Relaxed structures: C6H10N22O4

Hydrostatic pressure was applied to C6H10N22O4. The atoms and the lattice relaxed at each pressure.

C6H10N22O4 (P-1), relaxed in r2SCAN+D3(BJ) (our DFT code) (doubtful):
{"group": "P-1", "cell": {"a": 6.345, "b": 8.132, "c": 8.422, "alpha": 81.96, "beta": 75.1, "gamma": 86.04}, "sites": [["C", "2i", 0.0007, 0.5412, 0.919], ["C", "2i", 0.1019, 0.954, 0.9901], ["C", "2i", 0.1211, 0.6471, 0.6588], ["H", "2i", 0.1858, 0.7748, 0.4314], ["H", "2i", 0.1968, 0.2857, 0.3626], ["H", "2i", 0.4099, 0.3848, 0.8013], ["H", "2i", 0.4115, 0.6764, 0.4922], ["H", "2i", 0.453, 0.5572, 0.8695], ["N", "2i", 0.0941, 0.3271, 0.2873], ["N", "2i", 0.1422, 0.8135, 0.0793], ["N", "2i", 0.171, 0.3933, 0.1266], ["N", "2i", 0.1872, 0.5633, 0.7899], ["N", "2i", 0.2446, 0.1482, 0.6435], ["N", "2i", 0.2463, 0.6904, 0.5098], ["N", "2i", 0.2882, 0.9956, 0.8738], ["N", "2i", 0.3441, 0.1375, 0.7654], ["N", "2i", 0.3531, 0.7722, 0.0166], ["N", "2i", 0.4035, 0.5115, 0.779], ["N", "2i", 0.4435, 0.8798, 0.8933], ["O", "2i", 0.1184, 0.0458, 0.6289], ["O", "2i", 0.2894, 0.2781, 0.541]]}

C6H10N22O4 (P-1), relaxed in rVV10 (our DFT code):
{"group": "P-1", "cell": {"a": 6.374, "b": 8.116, "c": 8.465, "alpha": 82.65, "beta": 75.13, "gamma": 85.91}, "sites": [["C", "2i", 0.0007, 0.5412, 0.9194], ["C", "2i", 0.1025, 0.9541, 0.9902], ["C", "2i", 0.1212, 0.6478, 0.6597], ["H", "2i", 0.1836, 0.7773, 0.4339], ["H", "2i", 0.1984, 0.2847, 0.3616], ["H", "2i", 0.4121, 0.3823, 0.8018], ["H", "2i", 0.4122, 0.6785, 0.4923], ["H", "2i", 0.456, 0.5573, 0.8696], ["N", "2i", 0.0951, 0.3257, 0.2861], ["N", "2i", 0.1438, 0.8143, 0.0808], ["N", "2i", 0.1722, 0.3926, 0.1257], ["N", "2i", 0.1879, 0.5631, 0.7903], ["N", "2i", 0.2445, 0.1469, 0.6415], ["N", "2i", 0.2458, 0.6916, 0.5106], ["N", "2i", 0.289, 0.9948, 0.8732], ["N", "2i", 0.3458, 0.1366, 0.7637], ["N", "2i", 0.3566, 0.772, 0.0185], ["N", "2i", 0.4061, 0.5102, 0.7788], ["N", "2i", 0.4469, 0.8787, 0.894], ["O", "2i", 0.1134, 0.0451, 0.6278], ["O", "2i", 0.293, 0.2772, 0.5372]]}

C6H10N22O4 (P-1), relaxed in HSE06+D3(BJ) (our DFT code):
{"group": "P-1", "cell": {"a": 6.413, "b": 8.267, "c": 8.453, "alpha": 80.78, "beta": 75.23, "gamma": 85.35}, "sites": [["C", "2i", 0.0018, 0.5406, 0.9179], ["C", "2i", 0.1015, 0.9544, 0.9893], ["C", "2i", 0.1231, 0.6454, 0.6586], ["H", "2i", 0.1887, 0.7725, 0.4309], ["H", "2i", 0.1903, 0.287, 0.367], ["H", "2i", 0.4062, 0.3846, 0.8067], ["H", "2i", 0.4116, 0.6778, 0.4958], ["H", "2i", 0.4494, 0.5555, 0.8703], ["N", "2i", 0.0894, 0.3298, 0.2906], ["N", "2i", 0.1422, 0.8133, 0.0756], ["N", "2i", 0.166, 0.3947, 0.1308], ["N", "2i", 0.1865, 0.5618, 0.7909], ["N", "2i", 0.2471, 0.1477, 0.6431], ["N", "2i", 0.2485, 0.6896, 0.5111], ["N", "2i", 0.2847, 0.9975, 0.8752], ["N", "2i", 0.3383, 0.1381, 0.767], ["N", "2i", 0.3495, 0.7734, 0.0132], ["N", "2i", 0.3983, 0.5094, 0.783], ["N", "2i", 0.4371, 0.8822, 0.8932], ["O", "2i", 0.1242, 0.0479, 0.6293], ["O", "2i", 0.295, 0.2725, 0.5374]]}

C6H10N22O4 (P-1), relaxed in LDA (CP2K):
{"group": "P-1", "cell": {"a": 6.158, "b": 7.961, "c": 8.4, "alpha": 81.69, "beta": 76.41, "gamma": 87.24}, "sites": [["C", "2i", 0.0005, 0.5407, 0.9188], ["C", "2i", 0.1036, 0.9551, 0.9881], ["C", "2i", 0.1217, 0.6496, 0.6593], ["H", "2i", 0.1789, 0.7809, 0.4306], ["H", "2i", 0.2053, 0.3004, 0.3742], ["H", "2i", 0.4213, 0.3863, 0.8062], ["H", "2i", 0.4215, 0.6806, 0.4918], ["H", "2i", 0.4678, 0.5678, 0.8743], ["N", "2i", 0.0995, 0.3304, 0.2907], ["N", "2i", 0.1481, 0.8103, 0.0742], ["N", "2i", 0.1759, 0.3977, 0.1309], ["N", "2i", 0.1909, 0.5665, 0.7923], ["N", "2i", 0.2349, 0.1658, 0.6475], ["N", "2i", 0.2484, 0.6996, 0.5125], ["N", "2i", 0.291, 0.003, 0.8721], ["N", "2i", 0.346, 0.1483, 0.7658], ["N", "2i", 0.3623, 0.7728, 0.0109], ["N", "2i", 0.4103, 0.5179, 0.7849], ["N", "2i", 0.4519, 0.887, 0.8895], ["O", "2i", 0.0896, 0.0684, 0.6372], ["O", "2i", 0.2903, 0.2978, 0.5427]]}

C6H10N22O4 (P-1), at 1.5 GPa, relaxed in r2SCAN+D3(BJ) (our DFT code):
{"group": "P-1", "cell": {"a": 6.354, "b": 7.813, "c": 7.898, "alpha": 85.14, "beta": 74.71, "gamma": 86.21}, "sites": [["C", "2i", 0.0045, 0.4568, 0.0822], ["C", "2i", 0.0972, 0.6371, 0.6404], ["C", "2i", 0.0986, 0.9495, 0.9977], ["H", "2i", 0.1573, 0.7557, 0.3985], ["H", "2i", 0.2194, 0.2556, 0.3523], ["H", "2i", 0.3701, 0.6279, 0.4459], ["H", "2i", 0.3789, 0.3563, 0.7915], ["H", "2i", 0.4501, 0.5429, 0.8346], ["N", "2i", 0.1097, 0.3146, 0.286], ["N", "2i", 0.1232, 0.8149, 0.1056], ["N", "2i", 0.1711, 0.5495, 0.7711], ["N", "2i", 0.1761, 0.3748, 0.1147], ["N", "2i", 0.2072, 0.659, 0.4743], ["N", "2i", 0.2907, 0.1031, 0.6174], ["N", "2i", 0.2932, 0.973, 0.8783], ["N", "2i", 0.333, 0.7584, 0.0503], ["N", "2i", 0.3703, 0.1052, 0.7567], ["N", "2i", 0.3844, 0.4844, 0.7513], ["N", "2i", 0.437, 0.8517, 0.9148], ["O", "2i", 0.1571, 0.0016, 0.6037], ["O", "2i", 0.3624, 0.2196, 0.4995]]}

C6H10N22O4 (P-1), at 1.5 GPa, relaxed in rVV10 (our DFT code):
{"group": "P-1", "cell": {"a": 6.396, "b": 7.793, "c": 7.95, "alpha": 85.46, "beta": 74.69, "gamma": 86.24}, "sites": [["C", "2i", 0.0042, 0.4569, 0.0821], ["C", "2i", 0.0968, 0.6355, 0.6398], ["C", "2i", 0.0986, 0.9497, 0.9985], ["H", "2i", 0.1557, 0.7529, 0.3967], ["H", "2i", 0.2205, 0.2541, 0.3518], ["H", "2i", 0.3684, 0.6205, 0.442], ["H", "2i", 0.3805, 0.3534, 0.7935], ["H", "2i", 0.4514, 0.5438, 0.8334], ["N", "2i", 0.11, 0.314, 0.2859], ["N", "2i", 0.1234, 0.8162, 0.1089], ["N", "2i", 0.1712, 0.5477, 0.7705], ["N", "2i", 0.1761, 0.3734, 0.114], ["N", "2i", 0.2056, 0.6555, 0.473], ["N", "2i", 0.292, 0.1008, 0.6146], ["N", "2i", 0.2933, 0.9718, 0.878], ["N", "2i", 0.3341, 0.7583, 0.054], ["N", "2i", 0.3719, 0.1042, 0.7549], ["N", "2i", 0.3859, 0.4824, 0.751], ["N", "2i", 0.4384, 0.8503, 0.9163], ["O", "2i", 0.154, 0.9997, 0.6022], ["O", "2i", 0.3683, 0.2166, 0.4941]]}

C6H10N22O4 (P-1), at 1.5 GPa, relaxed in HSE06+D3(BJ) (our DFT code):
{"group": "P-1", "cell": {"a": 6.404, "b": 7.878, "c": 7.953, "alpha": 84.27, "beta": 74.75, "gamma": 85.52}, "sites": [["C", "2i", 0.0032, 0.4576, 0.0831], ["C", "2i", 0.099, 0.9498, 0.9969], ["C", "2i", 0.1011, 0.6353, 0.6413], ["H", "2i", 0.1622, 0.7542, 0.4001], ["H", "2i", 0.2126, 0.26, 0.3573], ["H", "2i", 0.3743, 0.628, 0.4501], ["H", "2i", 0.379, 0.3552, 0.7932], ["H", "2i", 0.4475, 0.5393, 0.8384], ["N", "2i", 0.105, 0.3185, 0.2889], ["N", "2i", 0.1266, 0.8141, 0.1015], ["N", "2i", 0.1719, 0.3772, 0.1193], ["N", "2i", 0.1724, 0.5484, 0.773], ["N", "2i", 0.2131, 0.6596, 0.4778], ["N", "2i", 0.2852, 0.106, 0.6216], ["N", "2i", 0.2905, 0.976, 0.8796], ["N", "2i", 0.3341, 0.76, 0.0459], ["N", "2i", 0.3614, 0.1087, 0.7594], ["N", "2i", 0.3824, 0.4832, 0.7558], ["N", "2i", 0.434, 0.8556, 0.9136], ["O", "2i", 0.1585, 0.0035, 0.6079], ["O", "2i", 0.3514, 0.222, 0.505]]}

C6H10N22O4 (P-1), at 1.5 GPa, relaxed in LDA (CP2K):
{"group": "P-1", "cell": {"a": 6.387, "b": 7.609, "c": 7.651, "alpha": 87.37, "beta": 74.54, "gamma": 84.9}, "sites": [["C", "2i", 0.0023, 0.457, 0.0835], ["C", "2i", 0.1, 0.9501, 0.9977], ["C", "2i", 0.1051, 0.6336, 0.6334], ["H", "2i", 0.1613, 0.7418, 0.3799], ["H", "2i", 0.2165, 0.2525, 0.3641], ["H", "2i", 0.379, 0.5972, 0.4222], ["H", "2i", 0.3833, 0.342, 0.7934], ["H", "2i", 0.4464, 0.5384, 0.8475], ["N", "2i", 0.1029, 0.3115, 0.2917], ["N", "2i", 0.13, 0.8137, 0.1047], ["N", "2i", 0.1721, 0.3703, 0.1183], ["N", "2i", 0.1761, 0.5451, 0.7685], ["N", "2i", 0.2174, 0.6515, 0.4644], ["N", "2i", 0.2879, 0.1023, 0.6134], ["N", "2i", 0.2943, 0.9755, 0.8784], ["N", "2i", 0.3415, 0.7577, 0.0485], ["N", "2i", 0.364, 0.108, 0.7582], ["N", "2i", 0.3867, 0.4763, 0.7556], ["N", "2i", 0.4429, 0.8537, 0.9132], ["O", "2i", 0.1564, 0.999, 0.5979], ["O", "2i", 0.3602, 0.2179, 0.4932]]}

C6H10N22O4 (P-1), at 3 GPa, relaxed in r2SCAN+D3(BJ) (our DFT code):
{"group": "P-1", "cell": {"a": 6.277, "b": 7.65, "c": 7.788, "alpha": 86.29, "beta": 74.6, "gamma": 86.8}, "sites": [["C", "2i", 0.0053, 0.4562, 0.0821], ["C", "2i", 0.0949, 0.6369, 0.6376], ["C", "2i", 0.0995, 0.9495, 0.9981], ["H", "2i", 0.1531, 0.7533, 0.3925], ["H", "2i", 0.225, 0.2519, 0.3497], ["H", "2i", 0.3667, 0.6187, 0.4363], ["H", "2i", 0.3801, 0.3539, 0.7907], ["H", "2i", 0.4525, 0.546, 0.8325], ["N", "2i", 0.1129, 0.3117, 0.2847], ["N", "2i", 0.1238, 0.8158, 0.1088], ["N", "2i", 0.1709, 0.5489, 0.7682], ["N", "2i", 0.1787, 0.372, 0.1118], ["N", "2i", 0.203, 0.6556, 0.4687], ["N", "2i", 0.2954, 0.1004, 0.6125], ["N", "2i", 0.2965, 0.9709, 0.8762], ["N", "2i", 0.3355, 0.7578, 0.0529], ["N", "2i", 0.3775, 0.1028, 0.7528], ["N", "2i", 0.3864, 0.4837, 0.7484], ["N", "2i", 0.4412, 0.8495, 0.9144], ["O", "2i", 0.1551, 0.9998, 0.6], ["O", "2i", 0.3725, 0.2159, 0.4926]]}

C6H10N22O4 (P-1), at 3 GPa, relaxed in rVV10 (our DFT code):
{"group": "P-1", "cell": {"a": 6.305, "b": 7.654, "c": 7.854, "alpha": 86.4, "beta": 74.66, "gamma": 87.02}, "sites": [["C", "2i", 0.005, 0.4563, 0.082], ["C", "2i", 0.0946, 0.636, 0.6375], ["C", "2i", 0.0994, 0.9497, 0.9988], ["H", "2i", 0.1519, 0.7524, 0.392], ["H", "2i", 0.2262, 0.2509, 0.3492], ["H", "2i", 0.3661, 0.6166, 0.435], ["H", "2i", 0.3816, 0.3526, 0.7932], ["H", "2i", 0.4553, 0.548, 0.8307], ["N", "2i", 0.1133, 0.3114, 0.2847], ["N", "2i", 0.1233, 0.8171, 0.112], ["N", "2i", 0.1711, 0.5479, 0.768], ["N", "2i", 0.1789, 0.3714, 0.1113], ["N", "2i", 0.2019, 0.6538, 0.4683], ["N", "2i", 0.2964, 0.0989, 0.6105], ["N", "2i", 0.2965, 0.9697, 0.876], ["N", "2i", 0.3359, 0.7579, 0.0565], ["N", "2i", 0.3796, 0.102, 0.7512], ["N", "2i", 0.3881, 0.4827, 0.7482], ["N", "2i", 0.4424, 0.8482, 0.9158], ["O", "2i", 0.1513, 0.999, 0.5993], ["O", "2i", 0.378, 0.2139, 0.4883]]}

C6H10N22O4 (P-1), at 3 GPa, relaxed in HSE06+D3(BJ) (our DFT code):
{"group": "P-1", "cell": {"a": 6.293, "b": 7.705, "c": 7.838, "alpha": 85.51, "beta": 74.66, "gamma": 86.36}, "sites": [["C", "2i", 0.0043, 0.4568, 0.083], ["C", "2i", 0.0977, 0.6346, 0.6383], ["C", "2i", 0.1, 0.9495, 0.9975], ["H", "2i", 0.1579, 0.7518, 0.3942], ["H", "2i", 0.2195, 0.2544, 0.3532], ["H", "2i", 0.3697, 0.6166, 0.4389], ["H", "2i", 0.3796, 0.3518, 0.7916], ["H", "2i", 0.4516, 0.5418, 0.8341], ["N", "2i", 0.1094, 0.315, 0.2869], ["N", "2i", 0.1264, 0.8151, 0.1058], ["N", "2i", 0.1717, 0.5471, 0.7694], ["N", "2i", 0.1752, 0.3734, 0.1154], ["N", "2i", 0.2073, 0.6548, 0.4712], ["N", "2i", 0.291, 0.1007, 0.6161], ["N", "2i", 0.2948, 0.9727, 0.8774], ["N", "2i", 0.3363, 0.7588, 0.0495], ["N", "2i", 0.3705, 0.1048, 0.7547], ["N", "2i", 0.3847, 0.4814, 0.7514], ["N", "2i", 0.439, 0.852, 0.9134], ["O", "2i", 0.1561, 0.9986, 0.6045], ["O", "2i", 0.3632, 0.2153, 0.4967]]}

C6H10N22O4 (P-1), at 3 GPa, relaxed in LDA (CP2K):
{"group": "P-1", "cell": {"a": 6.259, "b": 7.478, "c": 7.6, "alpha": 87.95, "beta": 74.7, "gamma": 86.13}, "sites": [["C", "2i", 0.0037, 0.4563, 0.0831], ["C", "2i", 0.1008, 0.95, 0.9981], ["C", "2i", 0.101, 0.6354, 0.6325], ["H", "2i", 0.1549, 0.7436, 0.3777], ["H", "2i", 0.2258, 0.2495, 0.3596], ["H", "2i", 0.3757, 0.5981, 0.4196], ["H", "2i", 0.3848, 0.3429, 0.7926], ["H", "2i", 0.4533, 0.5437, 0.8434], ["N", "2i", 0.1088, 0.3089, 0.2891], ["N", "2i", 0.1293, 0.8146, 0.1083], ["N", "2i", 0.1756, 0.5468, 0.7667], ["N", "2i", 0.1767, 0.3691, 0.115], ["N", "2i", 0.2112, 0.6514, 0.4615], ["N", "2i", 0.2935, 0.1007, 0.6096], ["N", "2i", 0.2982, 0.9734, 0.8761], ["N", "2i", 0.3429, 0.7571, 0.0514], ["N", "2i", 0.3738, 0.1059, 0.754], ["N", "2i", 0.3894, 0.4788, 0.7524], ["N", "2i", 0.4471, 0.8514, 0.9128], ["O", "2i", 0.1515, 0.9996, 0.5967], ["O", "2i", 0.3737, 0.2147, 0.487]]}
